Orthorhombic VSnS4 from first principles

VSnS4 was built from TiSnS4 (Imma; itself made from SnS2 by substitution) by replacing Ti by V.

How was it computed?
We optimised the atoms and lattice with plane-wave PBE in our DFT code, keeping the symmetry. We then ran r2SCAN (our DFT code) on the result. For comparison we relaxed it with the machine-learned potential MACE-MPA-0.

Computing times, on virtual CPUs of a shared Intel Xeon (Granite Rapids) server
Method | k-points | One run
PBE (our DFT code) | 6×6×6 | 2.2 min on 4 CPUs
r2SCAN (our DFT code) | 6×6×6 | 2.7 min on 8 CPUs
HSE06 (our DFT code) | 4×4×4 | 6.3 min on 8 CPUs
MACE-MPA-0 | n/a | under 1 s on 1 CPU
One run is the wall time to compute the 12-atom cell from scratch, at fixed geometry with those k-points, plus any analysis of its bands, orbitals and charges, which differs between methods.

The formation energy's elemental references include the S8 molecule. Bulk VSnS4 was computed with parallel spins. At its relaxed geometry under PBE, the lower of two antiparallel starts ends within 15 meV per magnetic atom, so the true order is left open.

What does the calculation predict?
Property | Method and value
Formation energy (eV/atom) | PBE gives −0.543, MACE-MPA-0 gives −0.559
Spin moment per atom (μB) | PBE gives 0.16, r2SCAN gives 0.19
Volume per atom (Å³) | PBE gives 22.06, MACE-MPA-0 gives 21.61
Bulk modulus (GPa) | MACE-MPA-0 gives 41

It has no band gap in PBE, and the states at the Fermi level are mainly V d and S p. Local-orbital PBEsol in the program SIESTA disagrees on the formation energy, giving −0.749 eV/atom.

What is known of its stability?
At 0 K, PBE finds it unstable, with imaginary vibration at the zone centre (down to 139i cm⁻¹).

Where are the atoms?
data_VSnS4
_symmetry_space_group_name_H-M 'Imma'
_symmetry_Int_Tables_number 74
_cell_length_a 6.643
_cell_length_b 7.659
_cell_length_c 10.405
_cell_angle_alpha 90
_cell_angle_beta 90
_cell_angle_gamma 90
loop_
_atom_site_label
_atom_site_fract_x
_atom_site_fract_y
_atom_site_fract_z
S1 0 0.026 0.2496
S2 0.2348 0.25 0.0208
V1 0.25 0.25 0.25
Sn1 0 0 0.5